Co3Cu5 (P2/m)

Co3Cu5 was built from Ni3Cu5 (P2/m; itself made from Cu by substitution) by replacing Ni by Co.

We optimised the atoms and lattice with plane-wave PBE in Quantum ESPRESSO, keeping the symmetry. We then ran revTPSS (VASP) and LDA (VASP) on the result. For comparison we relaxed it with the machine-learned potential SevenNet-0.

Computing times, on virtual CPUs of a shared server
Method | k-points | One run
PBE (Quantum ESPRESSO) | 8×14×5 | 4.6 min on 16 CPUs
LDA (VASP) | 8×14×5 | not given
revTPSS (VASP) | 8×14×5 | not given
SevenNet-0 | n/a | under 1 s on 1 CPU
One run is the wall time to compute the 8-atom cell from scratch, at fixed geometry with those k-points, plus any analysis of its bands, orbitals and charges, which differs between methods.

The density of states is a broadened average over interpolated bands, and can be 20% or more from the value at the Fermi level itself. The spins were started parallel, and another order may lie lower.

The crystal is monoclinic (P2/m). Its primitive cell in JSON:
{"lattice_angstrom": [[-0.6726, 4.449, 0.0], [0.0, 0.0, 2.4685], [8.3892, 0.1782, 0.0]], "species": ["Co", "Co", "Co", "Cu", "Cu", "Cu", "Cu", "Cu"], "fractional": [[0.7328, 0.0, 0.7553], [0.2672, 0.0, 0.2447], [0.5, 0.0, 0.0], [0.5, 0.5, 0.5], [0.0, 0.5, 0.0], [0.2362, 0.5, 0.7505], [0.0, 0.0, 0.5], [0.7638, 0.5, 0.2495]]}

Formation energy (eV/atom): PBE gives 0.147, SevenNet-0 gives 0.149
Spin moment per atom (μB): PBE gives 0.64, revTPSS gives 0.63, LDA gives 0.59
Volume per atom (Å³): PBE gives 11.55, SevenNet-0 gives 11.51
Bulk modulus (GPa): SevenNet-0 gives 164
Density of states at E_F (states/eV per atom): PBE gives 0.74, revTPSS gives 0.67, LDA gives 0.86

It has no band gap in PBE, and the states at the Fermi level are mainly Co d.

At 0 K, SevenNet-0 finds no imaginary vibration in a supercell of 64 atoms. In PBE it is unstable against its elements.